AcCuOS (P4/nmm)

The starting structure is a calculated one from the Alexandria database (agm005180333).

Our DFT code relaxed the cell in r2SCAN, with our DFT code's soft PAW datasets, plane waves to 590 eV, Gaussian smearing of 0.02 eV. That geometry also served for the hybrid HSE06 (our DFT code). A copy was also relaxed with PBEsol (our DFT code) and PBEsol+U (VASP; U = 4 eV on Cu d).

Computing times, on virtual CPUs of a shared AMD EPYC server
Method | k-points | One run
r2SCAN (our DFT code) | 6×6×3 | 51 s on 1 CPU
PBEsol (our DFT code) | 6×6×3 | 36 s on 1 CPU
PBEsol+U (VASP) | 6×6×3 | not given
r2SCAN+D3(BJ)-ATM (our DFT code) | 6×6×3 | 65 s on 1 CPU
TASK (VASP) | 6×6×3 | not given
HSE06 (our DFT code) | 4×4×2 | 72 s on 2 CPUs
DD-r2SCANH (VASP) | 4×4×2 | not given
One run is the wall time to compute the 8-atom cell from scratch, at fixed geometry with those k-points, plus any analysis of its bands, orbitals and charges, which differs between methods. One run of DD-r2SCANH (VASP) leaves out the run for its permittivity.

Spin-orbit coupling is left out of the properties listed below, though the crystal holds Ac. The formation energy's elemental references include the S8 molecule.

Property | r2SCAN | HSE06 | PBEsol | PBEsol+U
Band gap (eV) | 1.96 | 2.82 | 1.52 | 1.84
Formation energy (eV/atom) | −2.246 | n/a | −2.069 | n/a
Volume per atom (Å³) | 18.17 | n/a | 17.45 | 17.48
Mean static permittivity | 19.5 | n/a | 19.4 | n/a
Bulk modulus (GPa) | n/a | n/a | 89 | n/a
Harmonic-mean electron mass (m_e) | 0.467 | n/a | 0.476 | 0.452
Harmonic-mean hole mass (m_e) | 0.85 | n/a | 0.67 | 0.63
Mean electronic permittivity | 6.23 | n/a | 7.22 | n/a

In r2SCAN the gap is direct; the valence edge is mainly Cu d and S p; the conduction edge is mainly Ac d and Cu s. All-electron WC in the program FLEUR disagrees on the harmonic-mean electron mass, giving 0.234 m_e.

At 0 K, r2SCAN finds no imaginary vibration at the zone centre.

The crystal is tetragonal, P4/nmm (No. 129, origin choice 1), with a = 4.086 Å, c = 8.706 Å. Its sites are O 2b (0, 0, 1/2); S 2c (0, 1/2, 0.149); Cu 2a (0, 0, 0); Ac 2c (1/2, 0, 0.346). Ac has 4 O at 2.44 Å.